Tetragonal Pd4Cu3Ge from first principles

The starting structure is a calculated one from the Alexandria database (agm005916133).

Method
The geometry is from r2SCAN (VASP, 500 eV cutoff) under symmetry constraints. Values from the machine-learned potential MACE-MPA-0 follow a separate relaxation.

Computing times, on virtual CPUs of a shared Intel Xeon server
Method | k-points | One run
r2SCAN (VASP) | 10×10×10 | not given
r2SCAN (GPAW) | 10×10×10 | 12 min on 8 CPUs
r2SCAN-L (VASP) | 10×10×10 | not given
MACE-MPA-0 | n/a | under 1 s on 1 CPU
One run is the wall time to compute the 8-atom cell from scratch, at fixed geometry with those k-points, plus any analysis of its bands, orbitals and charges, which differs between methods.

A machine-learned potential finds that this structure, once disturbed, distorts and gains at least 6 meV per atom. The density of states is a broadened average over interpolated bands, and can be 20% or more from the value at the Fermi level itself.

Structure
data_Pd4Cu3Ge
_symmetry_space_group_name_H-M 'I4/mmm'
_symmetry_Int_Tables_number 139
_cell_length_a 4.323
_cell_length_b 4.323
_cell_length_c 11.577
_cell_angle_alpha 90
_cell_angle_beta 90
_cell_angle_gamma 90
loop_
_atom_site_label
_atom_site_fract_x
_atom_site_fract_y
_atom_site_fract_z
Cu1 0 0 0
Cu2 0 0 0.247
Ge1 0 0 0.5
Pd1 0 0.5 0.1235

Stability
At 0 K, MACE-MPA-0 finds almost no stiffness against one strain.

Properties
Method | Formation energy (eV/atom) | Volume per atom (Å³) | Density of states at E_F (states/eV per atom)
r2SCAN | −0.277 | 13.52 | 0.31
MACE-MPA-0 | −0.271 | 13.96 | n/a

It has no band gap in r2SCAN.